Relaxed structures: Ge3P4

In Ge3P4, every Ge atom was replaced by Sn or Pb. Each began in the structure of Ge3P4, and the atoms and the lattice relaxed within its symmetry.

Sn3P4 (P-43m), relaxed in LDA (CP2K):
{"group": "P-43m", "cell": {"a": 5.474}, "sites": [["P", "4e", 0.2111, 0.2111, 0.2111], ["Sn", "3c", 0, 0.5, 0.5]]}

Pb3P4 (P-43m), relaxed in PBEsol (our DFT code):
{"group": "P-43m", "cell": {"a": 5.637}, "sites": [["P", "4e", 0.1986, 0.1986, 0.1986], ["Pb", "3c", 0, 0.5, 0.5]]}

Pb3P4 (P-43m), relaxed in LDA (CP2K):
{"group": "P-43m", "cell": {"a": 5.578}, "sites": [["P", "4e", 0.2046, 0.2046, 0.2046], ["Pb", "3c", 0, 0.5, 0.5]]}

Sn3P4 (P-43m), held on the lattice of Ge3P4, relaxed in LDA (CP2K):
{"group": "P-43m", "cell": {"a": 5.117}, "sites": [["P", "4e", 0.1905, 0.1905, 0.1905], ["Sn", "3c", 0, 0.5, 0.5]]}
